Relaxed structures: SnGe13Si2

The amount of In in SnGe13Si2 was varied, by putting it in place of one Ge atom (site 6 of 13) in cells of 48 and 16 atoms. In each cell the atoms and the lattice relaxed.

In substituting for Ge (site 6 of 13) in SnGe13Si2 (P3m1), 2.56% In, relaxed in PBE:
{"group": "P31m", "cell": {"a": 7.071, "c": 26.954}, "sites": [["Ge", "1a", 0, 0, 0.0747], ["Ge", "1a", 0, 0, 0.1681], ["Ge", "1a", 0, 0, 0.6802], ["Ge", "2b", "1/3", "2/3", 0.0746], ["Ge", "2b", "1/3", "2/3", 0.1679], ["Ge", "2b", "1/3", "2/3", 0.5819], ["Ge", "2b", "1/3", "2/3", 0.6761], ["Ge", "3c", 0, 0.3334, 0.0439], ["Ge", "3c", 0, 0.3336, 0.9517], ["Ge", "3c", 0, 0.3339, 0.7087], ["Ge", "3c", 0, 0.335, 0.2857], ["Ge", "3c", 0, 0.3358, 0.8013], ["Ge", "3c", 0, 0.3377, 0.4573], ["Ge", "3c", 0, 0.3471, 0.5492], ["Ge", "3c", 0, 0.6673, 0.9208], ["Ge", "3c", 0, 0.6693, 0.4261], ["In", "1a", 0, 0, 0.5832], ["Si", "3c", 0, 0.3337, 0.1965], ["Si", "3c", 0, 0.6679, 0.8299], ["Sn", "3c", 0, 0.6687, 0.3264]]}

In substituting for Ge (site 6 of 13) in SnGe13Si2 (P3m1), 7.69% In, relaxed in PBE:
16
Lattice="2.0404 3.534 0 -4.0807 0 0 0 0 27.4519" pbc="T T T"
Ge 0 0 1.266
Ge 0 2.356 2.101
Si 0 2.356 4.552
Ge 0 0 5.321
Ge 0 0 7.819
Ge -2.04 1.178 8.659
In -2.04 1.178 11.327
Ge 0 0 12.619
Ge 0 0 15.074
Ge 0 2.356 15.925
Sn 0 2.356 18.618
Ge 0 0 19.707
Si 0 0 22.112
Ge -2.04 1.178 22.884
Ge -2.04 1.178 25.399
Ge 0 0 26.233
